Crystal record: Sn4PbGeS6 (C2/m)

This crystal was built from Sn2GeTe3 (P-3m1) by replacing 50% of the Ge by Pb in an ordered pattern, then replacing Te by S.

The geometry is from r2SCAN (VASP, 500 eV cutoff) under symmetry constraints. Values from LDA (VASP) and the machine-learned potential PET-OMAD-S follow a separate relaxation.

Computing times, on virtual CPUs of a shared server
Method | k-points | One run
r2SCAN (VASP) | 6×4×6 | not given
r2SCAN (GPAW) | 6×4×6 | 8.3 min on 8 CPUs
LDA (VASP) | 6×4×6 | not given
rSCAN (VASP) | 6×4×6 | not given
PET-OMAD-S | n/a | under 1 s on 1 CPU
One run is the wall time to compute the 12-atom cell from scratch, at fixed geometry with those k-points, plus any analysis of its bands, orbitals and charges, which differs between methods.

A machine-learned potential finds that this structure, once disturbed, distorts and gains at least 20 meV per atom. Spin-orbit coupling is left out of the properties listed below, though the crystal holds Pb. The formation energy's elemental references include the S8 molecule.

data_Sn4PbGeS6
_symmetry_space_group_name_H-M 'C2/m'
_symmetry_Int_Tables_number 12
_cell_length_a 21.096
_cell_length_b 4.073
_cell_length_c 7.333
_cell_angle_alpha 90
_cell_angle_beta 110.03
_cell_angle_gamma 90
loop_
_atom_site_label
_atom_site_fract_x
_atom_site_fract_y
_atom_site_fract_z
Pb1 0 0 0
Ge1 0 0.5 0.5
Sn1 0.1587 0 0.8091
Sn2 0.3303 0 0.6566
S1 0.0802 0 0.4365
S2 0.4224 0 0.124
S3 0.2546 0 0.2868

Sn has 6 S at 2.63 to 3.39 Å; Ge has 6 S at 2.68 to 2.79 Å; Pb has 6 S at 2.94 to 3.07 Å.

Property | r2SCAN | LDA | PET-OMAD-S
Band gap (eV) | 0.05 | 0.00 | n/a
Formation energy (eV/atom) | −0.397 | −0.497 | −0.437
Volume per atom (Å³) | 24.67 | 22.70 | 23.23
Bulk modulus (GPa) | n/a | n/a | 57

The r2SCAN gap is so narrow that the bands may be crossed or inverted.

At 0 K, PET-OMAD-S finds it unstable, with imaginary vibration at the zone centre (down to 58i cm⁻¹).